Crystal record: Ag2SnV3O8 (Cc)

The starting structure is that of Li2SnMn3O8 (Cmc21), with Mn replaced by V, and Li replaced by Ag.

VASP relaxed the atoms and the lattice in PBE+U, with PBE PAW potentials (O, V_pv, Ag, Sn_d), a 520 eV cutoff, Gaussian smearing of 0.05 eV, U = 3.25 eV on V d and 4×4×2 k-points along the computed cell's own vectors. r2SCAN was run once at that geometry, with no U, from the same starting spins. The spins are collinear and spin–orbit coupling is left out, so no moment has an orbital part. An atom's moment is the part within a sphere round it, so the atoms' moments needn't add up to the cell's. In a test, such moments on V to Ni lay typically 0.2 to 0.4 μB from measured ordered moments. In a test, a search of spin orders like the one below ended with antiparallel spins for three in four known antiferromagnets, and with parallel ones for seven in eight ferromagnets.

Computing times, on virtual CPUs of a shared Intel Xeon server
Method | k-points | Work | Runs | Total CPU time
PBE+U (VASP) | 4×4×2 | 1 cell of 28 atoms, relaxed | 27 | 41 h
r2SCAN (VASP) | 4×4×2 | 1 cell of 28 atoms, fixed geometry | 1 | 2.3 h
A total includes any relaxation, mostly from another method's geometry, and further runs for band edges, spin states, other properties or references, whose cells and meshes can differ.

A machine-learned potential finds that the relaxed structure, once disturbed, distorts and gains about 9 meV per atom or more. The PBE+U formation energy is against the pure elements, each relaxed by the same method but with no U on V. It includes the fitted corrections of Wang et al. (2021) that the Materials Project uses: −0.687 eV for each O and −1.700 eV for each V. In a test on known compounds, such values lay typically 0.05 eV per atom from measured enthalpies, and over 0.18 in one case of ten. It doesn't show whether the crystal is stable against other compounds.

The crystal is monoclinic (Cc). Its 28-atom cell in JSON:
{"lattice_angstrom": [[3.0747, -5.5166, 0.0595], [3.0747, 5.5165, 0.0595], [0.1972, 0.0, 10.2266]], "species": ["O", "O", "O", "O", "O", "O", "O", "O", "O", "O", "O", "O", "O", "O", "O", "O", "V", "V", "V", "V", "V", "V", "Ag", "Ag", "Ag", "Ag", "Sn", "Sn"], "fractional": [[0.3382, 0.1537, 0.6045], [0.0403, 0.9715, 0.3409], [0.1642, 0.8549, 0.1177], [0.4745, 0.4666, 0.2796], [0.4666, 0.4745, 0.7796], [0.8497, 0.667, 0.6179], [0.442, 0.9731, 0.3301], [0.0271, 0.5558, 0.3389], [0.6699, 0.3245, 0.1099], [0.3245, 0.6699, 0.6099], [0.9731, 0.442, 0.8301], [0.5558, 0.0271, 0.8389], [0.8549, 0.1642, 0.6177], [0.1537, 0.3382, 0.1045], [0.9715, 0.0403, 0.8409], [0.667, 0.8497, 0.1179], [0.332, 0.1404, 0.2173], [0.8402, 0.6659, 0.2257], [0.3138, 0.6542, 0.203], [0.6542, 0.3138, 0.703], [0.1404, 0.332, 0.7173], [0.6659, 0.8402, 0.7257], [0.1463, 0.828, 0.8943], [0.5605, 0.5431, 0.9761], [0.5431, 0.5605, 0.4761], [0.828, 0.1463, 0.3943], [0.1715, 0.8312, 0.4962], [0.8312, 0.1715, 0.9962]]}

Spin moments in μB, in the same order of atoms:
PBE+U: 0.03 −0.01 −0.02 −0.02 0.02 0.02 −0.03 0.01 0.01 −0.01 0.03 −0.01 0.02 −0.03 0.01 −0.02 1.06 −1.89 1.89 −1.89 −1.06 1.89 0.00 0.00 0.00 0.00 0.00 0.00
r2SCAN: 0.03 0.00 −0.03 −0.02 0.02 0.02 −0.02 0.01 0.01 −0.01 0.02 −0.01 0.03 −0.03 0.00 −0.02 1.07 −1.81 1.79 −1.79 −1.07 1.81 0.00 0.00 0.00 0.00 0.00 0.00

Property | Method and value
Net spin moment of the 28-atom cell | PBE+U gives 0.00 μB, r2SCAN gives 0.01 μB
Formation energy | PBE+U gives −1.848 eV/atom
Volume | PBE+U gives 12.39 Å³ per atom

In PBE+U the state given has antiparallel spins that cancel, and a gap at the computed k-points. Its spins started with sizes of 3 μB on V. The crystal was first relaxed from a start with parallel spins, and two other patterns of signs were then tried at that geometry. The lower lay 9 meV per atom of V below the first state, so it was relaxed in its turn and is the one given. The first had parallel spins, with a net moment of 10.00 μB for this cell. So small a difference leaves the true order open. The relaxation kept the symmetry of the atoms and their starting spins. Any distortions of under 0.02 Å were then averaged out. The crystal started in the space group Cmc21 and ended in Cc. That change may belong to this one state at 0 K, and need not be seen in a sample.